Relaxed structures: NbIrZn

In NbIrZn, every Zn atom was replaced by Li, Ga or In. Each began in the structure of NbIrZn, and the atoms and the lattice relaxed within its symmetry.

NbIrZn (P-62m), relaxed in SG4 (VASP):
{"group": "P-62m", "cell": {"a": 7.381, "c": 2.857}, "sites": [["Ir", "1a", 0, 0, 0], ["Ir", "2d", "1/3", "2/3", 0.5], ["Nb", "3f", 0, 0.6331, 0], ["Zn", "3g", 0, 0.2962, 0.5]]}

NbIrZn (P-62m), relaxed in MS2 (VASP):
{"group": "P-62m", "cell": {"a": 7.379, "c": 2.861}, "sites": [["Ir", "1a", 0, 0, 0], ["Ir", "2d", "1/3", "2/3", 0.5], ["Nb", "3f", 0, 0.6326, 0], ["Zn", "3g", 0, 0.2947, 0.5]]}

NbIrLi (P-62m), unstable to distortion according to a learned potential, relaxed in PBEsol (our DFT code):
{"group": "P-62m", "cell": {"a": 7.321, "c": 2.804}, "sites": [["Ir", "1a", 0, 0, 0], ["Ir", "2d", "1/3", "2/3", 0.5], ["Li", "3g", 0, 0.2981, 0.5], ["Nb", "3f", 0, 0.6372, 0]]}

NbIrLi (P-62m), unstable to distortion according to a learned potential, relaxed in SG4 (VASP):
{"group": "P-62m", "cell": {"a": 7.321, "c": 2.802}, "sites": [["Ir", "1a", 0, 0, 0], ["Ir", "2d", "1/3", "2/3", 0.5], ["Li", "3g", 0, 0.2983, 0.5], ["Nb", "3f", 0, 0.637, 0]]}

NbIrLi (P-62m), unstable to distortion according to a learned potential, relaxed in MS2 (VASP):
{"group": "P-62m", "cell": {"a": 7.319, "c": 2.808}, "sites": [["Ir", "1a", 0, 0, 0], ["Ir", "2d", "1/3", "2/3", 0.5], ["Li", "3g", 0, 0.2973, 0.5], ["Nb", "3f", 0, 0.6368, 0]]}

NbIrGa (P-62m), relaxed in PBEsol (our DFT code):
{"group": "P-62m", "cell": {"a": 7.398, "c": 2.89}, "sites": [["Ga", "3g", 0, 0.2956, 0.5], ["Ir", "1a", 0, 0, 0], ["Ir", "2d", "1/3", "2/3", 0.5], ["Nb", "3f", 0, 0.6334, 0]]}

NbIrGa (P-62m), relaxed in SG4 (VASP):
{"group": "P-62m", "cell": {"a": 7.398, "c": 2.889}, "sites": [["Ga", "3g", 0, 0.2955, 0.5], ["Ir", "1a", 0, 0, 0], ["Ir", "2d", "1/3", "2/3", 0.5], ["Nb", "3f", 0, 0.6333, 0]]}

NbIrGa (P-62m), relaxed in MS2 (VASP):
{"group": "P-62m", "cell": {"a": 7.388, "c": 2.897}, "sites": [["Ga", "3g", 0, 0.2948, 0.5], ["Ir", "1a", 0, 0, 0], ["Ir", "2d", "1/3", "2/3", 0.5], ["Nb", "3f", 0, 0.6329, 0]]}

NbIrIn (P-62m), relaxed in SG4 (VASP):
{"group": "P-62m", "cell": {"a": 7.708, "c": 2.952}, "sites": [["In", "3g", 0, 0.2957, 0.5], ["Ir", "1a", 0, 0, 0], ["Ir", "2d", "1/3", "2/3", 0.5], ["Nb", "3f", 0, 0.6305, 0]]}

NbIrIn (P-62m), relaxed in MS2 (VASP):
{"group": "P-62m", "cell": {"a": 7.715, "c": 2.956}, "sites": [["In", "3g", 0, 0.2956, 0.5], ["Ir", "1a", 0, 0, 0], ["Ir", "2d", "1/3", "2/3", 0.5], ["Nb", "3f", 0, 0.6305, 0]]}

NbIrLi (P-62m), held on the lattice of NbIrZn, relaxed in r2SCAN (our DFT code):
{"group": "P-62m", "cell": {"a": 7.397, "c": 2.893}, "sites": [["Ir", "1a", 0, 0, 0], ["Ir", "2d", "1/3", "2/3", 0.5], ["Li", "3g", 0, 0.2945, 0.5], ["Nb", "3f", 0, 0.6348, 0]]}

NbIrLi (P-62m), held on the lattice of NbIrZn, relaxed in PBEsol (our DFT code):
{"group": "P-62m", "cell": {"a": 7.376, "c": 2.858}, "sites": [["Ir", "1a", 0, 0, 0], ["Ir", "2d", "1/3", "2/3", 0.5], ["Li", "3g", 0, 0.2961, 0.5], ["Nb", "3f", 0, 0.6355, 0]]}

NbIrLi (P-62m), held on the lattice of NbIrZn, relaxed in SG4 (VASP):
{"group": "P-62m", "cell": {"a": 7.381, "c": 2.856}, "sites": [["Ir", "1a", 0, 0, 0], ["Ir", "2d", "1/3", "2/3", 0.5], ["Li", "3g", 0, 0.2962, 0.5], ["Nb", "3f", 0, 0.6353, 0]]}

NbIrLi (P-62m), held on the lattice of NbIrZn, relaxed in MS2 (VASP):
{"group": "P-62m", "cell": {"a": 7.379, "c": 2.861}, "sites": [["Ir", "1a", 0, 0, 0], ["Ir", "2d", "1/3", "2/3", 0.5], ["Li", "3g", 0, 0.2955, 0.5], ["Nb", "3f", 0, 0.6352, 0]]}
